Relaxed structures: PbBaZr2O6

A uniaxial stress strained PbBaZr2O6 along [100]. Positive strain is tensile. The atoms and the rest of the lattice relaxed, so that the only stress is the imposed one.

PbBaZr2O6 (P4/mmm), -2% uniaxial strain along [100], relaxed in r2SCAN (VASP):
{"group": "Pmmm", "cell": {"a": 4.101, "b": 4.205, "c": 8.401}, "sites": [["Ba", "1h", 0.5, 0.5, 0.5], ["O", "1a", 0, 0, 0], ["O", "1c", 0, 0, 0.5], ["O", "2r", 0, 0.5, 0.2466], ["O", "2s", 0.5, 0, 0.2508], ["Pb", "1f", 0.5, 0.5, 0], ["Zr", "2q", 0, 0, 0.2475]]}

PbBaZr2O6 (P4/mmm), -2% uniaxial strain along [100], relaxed in PBEsol (VASP):
{"group": "Pmmm", "cell": {"a": 4.08, "b": 4.183, "c": 8.358}, "sites": [["Ba", "1h", 0.5, 0.5, 0.5], ["O", "1a", 0, 0, 0], ["O", "1c", 0, 0, 0.5], ["O", "2r", 0, 0.5, 0.2473], ["O", "2s", 0.5, 0, 0.2527], ["Pb", "1f", 0.5, 0.5, 0], ["Zr", "2q", 0, 0, 0.2479]]}

PbBaZr2O6 (P4/mmm), -2% uniaxial strain along [100], relaxed in PBE (SIESTA):
{"group": "Pmmm", "cell": {"a": 4.131, "b": 4.236, "c": 8.459}, "sites": [["Ba", "1h", 0.5, 0.5, 0.5], ["O", "1a", 0, 0, 0], ["O", "1c", 0, 0, 0.5], ["O", "2r", 0, 0.5, 0.2475], ["O", "2s", 0.5, 0, 0.2513], ["Pb", "1f", 0.5, 0.5, 0], ["Zr", "2q", 0, 0, 0.2476]]}

PbBaZr2O6 (P4/mmm), -1% uniaxial strain along [100], relaxed in r2SCAN (VASP):
{"group": "Pmmm", "cell": {"a": 4.143, "b": 4.195, "c": 8.382}, "sites": [["Ba", "1h", 0.5, 0.5, 0.5], ["O", "1a", 0, 0, 0], ["O", "1c", 0, 0, 0.5], ["O", "2r", 0, 0.5, 0.2476], ["O", "2s", 0.5, 0, 0.2494], ["Pb", "1f", 0.5, 0.5, 0], ["Zr", "2q", 0, 0, 0.2475]]}

PbBaZr2O6 (P4/mmm), -1% uniaxial strain along [100], relaxed in PBEsol (VASP):
{"group": "Pmmm", "cell": {"a": 4.122, "b": 4.173, "c": 8.34}, "sites": [["Ba", "1h", 0.5, 0.5, 0.5], ["O", "1a", 0, 0, 0], ["O", "1c", 0, 0, 0.5], ["O", "2r", 0, 0.5, 0.2486], ["O", "2s", 0.5, 0, 0.2509], ["Pb", "1f", 0.5, 0.5, 0], ["Zr", "2q", 0, 0, 0.2479]]}

PbBaZr2O6 (P4/mmm), -1% uniaxial strain along [100], relaxed in PBE (SIESTA):
{"group": "Pmmm", "cell": {"a": 4.173, "b": 4.226, "c": 8.44}, "sites": [["Ba", "1h", 0.5, 0.5, 0.5], ["O", "1a", 0, 0, 0], ["O", "1c", 0, 0, 0.5], ["O", "2r", 0, 0.5, 0.2484], ["O", "2s", 0.5, 0, 0.25], ["Pb", "1f", 0.5, 0.5, 0], ["Zr", "2q", 0, 0, 0.2476]]}

PbBaZr2O6 (P4/mmm), +1% uniaxial strain along [100], relaxed in r2SCAN (VASP):
{"group": "Pmmm", "cell": {"a": 4.175, "b": 4.227, "c": 8.347}, "sites": [["Ba", "1h", 0.5, 0.5, 0.5], ["O", "1a", 0, 0, 0], ["O", "1c", 0, 0, 0.5], ["O", "2r", 0, 0.5, 0.2476], ["O", "2s", 0.5, 0, 0.2492], ["Pb", "1f", 0.5, 0.5, 0], ["Zr", "2q", 0, 0, 0.2474]]}

PbBaZr2O6 (P4/mmm), +1% uniaxial strain along [100], relaxed in PBEsol (VASP):
{"group": "Pmmm", "cell": {"a": 4.154, "b": 4.205, "c": 8.306}, "sites": [["Ba", "1h", 0.5, 0.5, 0.5], ["O", "1a", 0, 0, 0], ["O", "1c", 0, 0, 0.5], ["O", "2r", 0, 0.5, 0.2487], ["O", "2s", 0.5, 0, 0.2505], ["Pb", "1f", 0.5, 0.5, 0], ["Zr", "2q", 0, 0, 0.2478]]}

PbBaZr2O6 (P4/mmm), +1% uniaxial strain along [100], relaxed in PBE (SIESTA):
{"group": "Pmmm", "cell": {"a": 4.205, "b": 4.257, "c": 8.404}, "sites": [["Ba", "1h", 0.5, 0.5, 0.5], ["O", "1a", 0, 0, 0], ["O", "1c", 0, 0, 0.5], ["O", "2r", 0, 0.5, 0.2483], ["O", "2s", 0.5, 0, 0.2497], ["Pb", "1f", 0.5, 0.5, 0], ["Zr", "2q", 0, 0, 0.2475]]}

PbBaZr2O6 (P4/mmm), +2% uniaxial strain along [100], relaxed in r2SCAN (VASP):
{"group": "Pmmm", "cell": {"a": 4.166, "b": 4.269, "c": 8.33}, "sites": [["Ba", "1h", 0.5, 0.5, 0.5], ["O", "1a", 0, 0, 0], ["O", "1c", 0, 0, 0.5], ["O", "2r", 0, 0.5, 0.2469], ["O", "2s", 0.5, 0, 0.2498], ["Pb", "1f", 0.5, 0.5, 0], ["Zr", "2q", 0, 0, 0.2474]]}

PbBaZr2O6 (P4/mmm), +2% uniaxial strain along [100], relaxed in PBEsol (VASP):
{"group": "Pmmm", "cell": {"a": 4.145, "b": 4.247, "c": 8.289}, "sites": [["Ba", "1h", 0.5, 0.5, 0.5], ["O", "1a", 0, 0, 0], ["O", "1c", 0, 0, 0.5], ["O", "2r", 0, 0.5, 0.2479], ["O", "2s", 0.5, 0, 0.2512], ["Pb", "1f", 0.5, 0.5, 0], ["Zr", "2q", 0, 0, 0.2478]]}

PbBaZr2O6 (P4/mmm), +2% uniaxial strain along [100], relaxed in PBE (SIESTA):
{"group": "Pmmm", "cell": {"a": 4.195, "b": 4.3, "c": 8.387}, "sites": [["Ba", "1h", 0.5, 0.5, 0.5], ["O", "1a", 0, 0, 0], ["O", "1c", 0, 0, 0.5], ["O", "2r", 0, 0.5, 0.2476], ["O", "2s", 0.5, 0, 0.2502], ["Pb", "1f", 0.5, 0.5, 0], ["Zr", "2q", 0, 0, 0.2474]]}

PbBaZr2O6 (P4/mmm), +2% uniaxial strain along [100], other dimensions held, relaxed in r2SCAN (VASP):
{"group": "Pmmm", "cell": {"a": 4.185, "b": 4.269, "c": 8.364}, "sites": [["Ba", "1h", 0.5, 0.5, 0.5], ["O", "1a", 0, 0, 0], ["O", "1c", 0, 0, 0.5], ["O", "2r", 0, 0.5, 0.2471], ["O", "2s", 0.5, 0, 0.2494], ["Pb", "1f", 0.5, 0.5, 0], ["Zr", "2q", 0, 0, 0.2473]]}

PbBaZr2O6 (P4/mmm), +2% uniaxial strain along [100], other dimensions held, relaxed in PBEsol (VASP):
{"group": "Pmmm", "cell": {"a": 4.164, "b": 4.247, "c": 8.322}, "sites": [["Ba", "1h", 0.5, 0.5, 0.5], ["O", "1a", 0, 0, 0], ["O", "1c", 0, 0, 0.5], ["O", "2r", 0, 0.5, 0.2482], ["O", "2s", 0.5, 0, 0.2509], ["Pb", "1f", 0.5, 0.5, 0], ["Zr", "2q", 0, 0, 0.2478]]}

PbBaZr2O6 (P4/mmm), +2% uniaxial strain along [100], other dimensions held, relaxed in PBE (SIESTA):
{"group": "Pmmm", "cell": {"a": 4.215, "b": 4.3, "c": 8.421}, "sites": [["Ba", "1h", 0.5, 0.5, 0.5], ["O", "1a", 0, 0, 0], ["O", "1c", 0, 0, 0.5], ["O", "2r", 0, 0.5, 0.2479], ["O", "2s", 0.5, 0, 0.25], ["Pb", "1f", 0.5, 0.5, 0], ["Zr", "2q", 0, 0, 0.2474]]}
